Relaxed structures: ZnGeP2

In ZnGeP2, one P atom in 16 was replaced by Si or S. All runs used one cell of 32 atoms, in which the atoms and the lattice relaxed.

ZnGeP2 (P-4m2), relaxed in LDA (CP2K):
{"group": "P-4m2", "cell": {"a": 3.765, "c": 5.409}, "sites": [["Ge", "1c", 0.5, 0.5, 0.5], ["P", "2g", 0, 0.5, 0.2455], ["Zn", "1a", 0, 0, 0]]}

Si substituting for P in ZnGeP2 (P-4m2), 1 in 16, relaxed in PBEsol (GPAW):
{"group": "Fmm2", "cell": {"a": 15.193, "b": 15.267, "c": 10.935}, "sites": [["Ge", "8c", 0, 0.1242, 0.8754], ["Ge", "8c", 0, 0.1245, 0.3736], ["Ge", "16e", 0.2493, 0.1258, 0.3752], ["P", "4a", 0, 0, 0.7477], ["P", "8b", 0.25, 0.25, 0.2469], ["P", "8c", 0, 0.2488, 0.7496], ["P", "8d", 0.2498, 0, 0.7485], ["P", "16e", 0.1249, 0.126, 0.504], ["P", "16e", 0.1256, 0.1253, 0.0029], ["Si", "4a", 0, 0, 0.2413], ["Zn", "8d", 0.125, 0, 0.6235], ["Zn", "8d", 0.1277, 0, 0.1211], ["Zn", "16e", 0.1245, 0.2498, 0.1263]]}

Si substituting for P in ZnGeP2 (P-4m2), 1 in 16, relaxed in LDA (CP2K):
{"group": "Fmm2", "cell": {"a": 15.028, "b": 15.091, "c": 10.857}, "sites": [["Ge", "8c", 0, 0.1244, 0.8752], ["Ge", "8c", 0, 0.1245, 0.3738], ["Ge", "16e", 0.2494, 0.1257, 0.3753], ["P", "4a", 0, 0, 0.7483], ["P", "8b", 0.25, 0.25, 0.2476], ["P", "8c", 0, 0.249, 0.7501], ["P", "8d", 0.25, 0, 0.249], ["P", "16e", 0.1249, 0.126, 0.5033], ["P", "16e", 0.1255, 0.1252, 0.0021], ["Si", "4a", 0, 0, 0.2428], ["Zn", "8d", 0.1251, 0, 0.6237], ["Zn", "8d", 0.127, 0, 0.1213], ["Zn", "16e", 0.1246, 0.2497, 0.1263]]}

S substituting for P in ZnGeP2 (P-4m2), 1 in 16, relaxed in PBEsol (GPAW):
{"group": "Fmm2", "cell": {"a": 15.152, "b": 15.51, "c": 10.841}, "sites": [["Ge", "8c", 0, 0.1238, 0.8733], ["Ge", "8c", 0, 0.1318, 0.376], ["Ge", "16e", 0.2495, 0.1251, 0.874], ["P", "4a", 0, 0, 0.7476], ["P", "8b", 0.25, 0.25, 0.248], ["P", "8c", 0, 0.2474, 0.7465], ["P", "8d", 0.249, 0, 0.2482], ["P", "16e", 0.1241, 0.1254, 0.0043], ["P", "16e", 0.1255, 0.1247, 0.5039], ["S", "4a", 0, 0, 0.255], ["Zn", "8d", 0.1252, 0, 0.624], ["Zn", "8d", 0.1257, 0, 0.1212], ["Zn", "16e", 0.1253, 0.2498, 0.6235]]}

S substituting for P in ZnGeP2 (P-4m2), 1 in 16, relaxed in LDA (CP2K):
{"group": "Fmm2", "cell": {"a": 14.994, "b": 15.359, "c": 10.739}, "sites": [["Ge", "8c", 0, 0.1235, 0.8735], ["Ge", "8c", 0, 0.1323, 0.3755], ["Ge", "16e", 0.2495, 0.1251, 0.8741], ["P", "4a", 0, 0, 0.7484], ["P", "8b", 0.25, 0.25, 0.2486], ["P", "8c", 0, 0.2469, 0.7475], ["P", "8d", 0.2491, 0, 0.2488], ["P", "16e", 0.1241, 0.1254, 0.0038], ["P", "16e", 0.1253, 0.1248, 0.503], ["S", "4a", 0, 0, 0.2551], ["Zn", "8d", 0.1251, 0, 0.6237], ["Zn", "8d", 0.1254, 0, 0.1218], ["Zn", "16e", 0.1252, 0.2498, 0.6235]]}
